Computed properties of LuCoIrGe2 (I-4m2)

This crystal was modelled from LaCoIrGe2 (I-4m2) by replacing La by Lu.

How was it computed?
Structure relaxed by PBEsol in our DFT code. Relaxed separately: the hybrid HSE06 (our DFT code), the machine-learned potential PET-OMat-S and r2SCAN (our DFT code).

Computing times, on virtual CPUs of a shared AMD EPYC server
Method | k-points | One run
PBEsol (our DFT code) | 10×10×10 | 69 s on 1 CPU
r2SCAN (our DFT code) | 10×10×10 | 71 s on 1 CPU
r2SCAN-L (VASP) | 10×10×10 | not given
HSE06 (our DFT code) | 8×8×8 | 51 s on 6 CPUs
HISS (our DFT code) | 8×8×8 | 1.8 min on 16 CPUs
PET-OMat-S | n/a | under 1 s on 1 CPU
PBEsol+DMFT (w2dynamics) | 12×12×12 | not given
One run is the wall time to compute the 5-atom cell from scratch, at fixed geometry with those k-points, plus any analysis of its bands, orbitals and charges, which differs between methods. DMFT's k-points and times are for primitive cells, which can have fewer atoms, and one run covers its bands and all the iterations of its loop.

The properties listed below are for a state with no moment on Co. HSE06 tends to make a metal's bands too wide and its moments too large, so a GGA is often nearer to measurement. The density of states is a broadened average over interpolated bands, and can be 20% or more from the value at the Fermi level itself.

Where are the atoms?
The crystal is tetragonal (I-4m2). Its primitive cell in fractional coordinates:
a, b, c = 3.969, 3.969, 5.796 Å; α, β, γ = 110.03°, 69.97°, 90°
Co 0.25 0.25 0.5
Ge 0.3793 0.6207 0.2414
Ge 0.6207 0.3793 0.7586
Lu 0 0 0
Ir 0.75 0.75 0.5

What does the calculation predict?
Property | PBEsol | HSE06 | PET-OMat-S | r2SCAN
Formation energy (eV/atom) | −0.646 | −0.644 | −0.619 | −0.623
Volume per atom (Å³) | 15.98 | 16.23 | 16.59 | 16.20
Bulk modulus (GPa) | 159 | 159 | 143 | 159
Density of states at E_F (states/eV per atom) | 0.43 | 0.22 | n/a | 0.36
Shear modulus (GPa) | 73 | 86 | 63 | 77
Debye temperature from elasticity (K) | 327 | 354 | 307 | 337
Highest phonon at Γ (cm⁻¹) | 307 | 306 | 296 | 303

It has no band gap in PBEsol. It has none in HSE06 or HISS either. Local-orbital vdW-DF2 in the program SIESTA disagrees on the volume per atom, giving 18.04 Å³. Dynamical mean-field theory (PBEsol+DMFT in w2dynamics; U = 7.3 eV and J = 0.88 eV on Co d; no 4f states) describes the paramagnet at 600 K. Such results depend on U and J. The paramagnet is a Fermi liquid. It has a mass enhancement of 1.2 and no large unscreened d moment.

What is known of its stability?
At 0 K, PBEsol finds no imaginary vibration at the zone centre.